Relaxed structures: CaCo5Zn7

One point defect at a time was put into CaCo5Zn7: Zn-on-Co antisite (next to 4 Co and 6 Zn); Co vacancy (next to 3 Co and 7 Zn); Zn vacancy (next to 1 Ca, 6 Co and 7 Zn). The perfect cell has 26 atoms. Its lattice was held, and the atoms relaxed.

CaCo5Zn7 (C2), spin-polarized, relaxed in r2SCAN:
{"group": "C2", "cell": {"a": 9.841, "b": 8.63, "c": 4.883, "beta": 119.75}, "sites": [["Ca", "2a", 0, 0.0001, 0], ["Co", "2b", 0, 0.7642, 0.5], ["Co", "4c", 0.2453, 0.7601, 0.4932], ["Co", "4c", 0.2454, 0.7601, 0.9975], ["Zn", "2a", 0, 0.3383, 0], ["Zn", "2a", 0, 0.6673, 0], ["Zn", "2b", 0, 0.2366, 0.5], ["Zn", "4c", 0.156, 0.5103, 0.6562], ["Zn", "4c", 0.2179, 0.007, 0.7181]]}

CaCo5Zn7 (C2), spin-polarized, relaxed in PBEsol:
{"group": "C2", "cell": {"a": 9.726, "b": 8.456, "c": 4.881, "beta": 120.12}, "sites": [["Ca", "2a", 0, 0.0004, 0], ["Co", "2b", 0, 0.7663, 0.5], ["Co", "4c", 0.2455, 0.7595, 0.9988], ["Co", "4c", 0.2455, 0.7594, 0.4922], ["Zn", "2a", 0, 0.3389, 0], ["Zn", "2a", 0, 0.668, 0], ["Zn", "2b", 0, 0.2357, 0.5], ["Zn", "4c", 0.1567, 0.5115, 0.6567], ["Zn", "4c", 0.2153, 0.0057, 0.7152]]}

A neutral Zn-on-Co antisite (next to 4 Co and 6 Zn) in CaCo5Zn7 (C2), 26-atom cell, spin-polarized, relaxed in r2SCAN:
26
Lattice="-2.4416 4.2718 4.3149 2.4416 -4.2718 4.3149 7.3247 4.2718 4.3149" pbc="T T T"
Zn 2.439 -1.381 4.253
Zn 2.444 1.381 4.253
Zn 0.004 2.324 4.26
Zn 4.88 2.391 4.258
Zn 0.009 -0.016 5.683
Zn 4.874 0.016 5.683
Zn 0 4.272 6.237
Co 4.883 4.272 6.341
Co 3.661 -2.132 6.417
Co 1.222 2.132 6.417
Co 3.656 2.175 6.399
Co 6.112 2.176 6.388
Zn 2.442 0 6.606
Zn 7.325 0 6.587
Zn 2.44 4.279 7.183
Zn 7.326 4.265 7.183
Zn 4.888 2.94 8.546
Zn 4.878 5.603 8.546
Ca 4.906 0.018 8.601
Zn 2.437 1.948 8.575
Zn 7.328 1.88 8.573
Co 3.668 2.138 10.72
Co 6.096 2.096 10.703
Co 8.552 2.097 10.714
Co 6.098 6.405 10.72
Ca 7.302 4.254 12.915

A neutral Zn-on-Co antisite (next to 4 Co and 6 Zn) in CaCo5Zn7 (C2), 26-atom cell, spin-polarized, relaxed in PBEsol:
26
Lattice="-2.4405 4.2063 4.2282 2.4405 -4.2063 4.2282 7.3214 4.2063 4.2282" pbc="T T T"
Zn 2.427 -1.368 4.168
Zn 2.454 1.368 4.168
Zn 0 2.294 4.174
Zn 4.879 2.388 4.183
Zn 4.866 0.034 5.569
Zn 0 4.206 6.102
Co 4.881 4.206 6.191
Co 3.658 -2.102 6.289
Co 1.223 2.102 6.289
Co 6.119 2.142 6.262
Co 3.648 2.151 6.274
Zn 2.44 0 6.487
Zn 7.321 0 6.458
Zn 2.473 4.221 7.04
Zn 7.288 4.192 7.04
Ca 4.904 0.02 8.431
Zn 7.323 1.818 8.411
Zn 2.44 1.912 8.402
Zn 4.896 2.89 8.362
Zn 4.866 5.523 8.362
Zn 7.336 4.173 9.797
Co 3.669 2.109 10.505
Co 6.084 2.064 10.49
Co 8.554 2.055 10.502
Co 6.093 6.304 10.505
Ca 7.299 4.187 12.659

A neutral Co vacancy (next to 3 Co and 7 Zn) in CaCo5Zn7 (C2), 26-atom cell, spin-polarized, relaxed in r2SCAN:
25
Lattice="-2.4416 4.2718 4.3149 2.4416 -4.2718 4.3149 7.3247 4.2718 4.3149" pbc="T T T"
Zn 2.47 -1.306 4.229
Zn 2.437 1.323 4.202
Zn 4.897 2.407 4.208
Zn 0.016 2.426 4.251
Zn 4.848 -0.032 5.64
Zn 0.011 0.015 5.675
Co 4.849 4.261 6.308
Co 3.597 -2.23 6.374
Co 6.101 2.118 6.391
Co -1.206 2.216 6.382
Co 1.237 2.202 6.386
Co 3.668 2.179 6.397
Co -0.061 4.317 6.351
Zn 7.323 -0.059 6.565
Zn 2.444 0.012 6.621
Zn 7.271 4.258 7.204
Zn 2.45 4.293 7.266
Zn 4.944 2.978 8.532
Ca 4.881 0.011 8.637
Ca 9.755 0.001 8.619
Zn 7.329 1.84 8.557
Zn 4.877 5.582 8.556
Zn 2.469 1.87 8.653
Co 6.158 2.106 10.713
Co 8.544 2.105 10.708

A neutral Co vacancy (next to 3 Co and 7 Zn) in CaCo5Zn7 (C2), 26-atom cell, spin-polarized, relaxed in PBEsol:
25
Lattice="-2.4405 4.2063 4.2282 2.4405 -4.2063 4.2282 7.3214 4.2063 4.2282" pbc="T T T"
Zn 2.462 -1.31 4.127
Zn 2.451 1.307 4.115
Zn 4.894 2.402 4.138
Zn 0.013 2.399 4.189
Zn 4.83 0.018 5.539
Zn 0.01 0.026 5.585
Co -0.055 4.228 6.215
Co 4.839 4.191 6.184
Co 3.605 -2.183 6.26
Co 1.239 -2.13 6.264
Co 6.126 2.078 6.26
Co -1.239 2.155 6.258
Co 1.258 2.175 6.266
Co 3.639 2.169 6.274
Zn 7.304 -0.08 6.433
Zn 2.443 0.015 6.497
Zn 7.264 4.179 7.038
Zn 2.404 4.268 7.06
Zn 4.969 2.904 8.347
Zn 7.332 1.762 8.399
Zn 4.867 5.495 8.365
Ca 4.872 0.008 8.457
Zn 2.496 1.846 8.5
Co 6.154 2.082 10.499
Ca 7.323 4.199 12.673

A neutral Zn vacancy (next to 1 Ca, 6 Co and 7 Zn) in CaCo5Zn7 (C2), 26-atom cell, spin-polarized, relaxed in r2SCAN:
25
Lattice="-2.4416 4.2718 4.3149 2.4416 -4.2718 4.3149 7.3247 4.2718 4.3149" pbc="T T T"
Ca 0 0 0.144
Zn 2.435 -1.34 4.214
Zn 2.434 1.318 4.218
Zn -0.002 2.363 4.233
Zn 4.886 2.42 4.247
Zn 0 0 5.719
Zn 4.883 0 5.681
Co 3.663 -2.189 6.387
Co -1.217 2.183 6.381
Co 1.233 2.164 6.374
Co 3.65 2.167 6.38
Co 6.103 2.189 6.387
Co 0 4.269 6.358
Co 4.883 4.275 6.358
Zn 2.439 -0.015 6.591
Zn 7.327 0.015 6.591
Zn 2.442 4.272 7.191
Zn 7.326 1.908 8.548
Zn 4.891 2.954 8.532
Zn 4.89 5.611 8.529
Ca 4.883 0 8.616
Zn 2.438 1.851 8.561
Co 3.674 2.104 10.695
Co 6.092 2.108 10.689
Co 8.541 2.089 10.696

A neutral Zn vacancy (next to 1 Ca, 6 Co and 7 Zn) in CaCo5Zn7 (C2), 26-atom cell, spin-polarized, relaxed in PBEsol:
25
Lattice="-2.4405 4.2063 4.2282 2.4405 -4.2063 4.2282 7.3214 4.2063 4.2282" pbc="T T T"
Ca 0 0 0.255
Zn 2.416 -1.319 4.107
Zn 2.414 1.307 4.117
Zn -0.007 2.339 4.149
Zn 4.887 2.393 4.167
Zn 0 0 5.647
Zn 4.881 0 5.566
Co 1.239 -2.135 6.243
Co 3.639 -2.133 6.249
Co -1.239 2.135 6.243
Co 1.229 2.146 6.246
Co 6.123 2.133 6.249
Co 0.016 4.208 6.197
Co 4.865 4.204 6.197
Co 3.649 2.143 6.256
Zn 2.431 0.003 6.469
Zn 7.331 -0.003 6.469
Zn 2.44 4.206 7.037
Zn 4.907 2.9 8.346
Zn 4.906 5.525 8.335
Ca 4.881 0 8.439
Zn 2.435 1.813 8.396
Zn 7.328 1.868 8.377
Co 3.672 2.064 10.484
Co 6.092 2.06 10.475
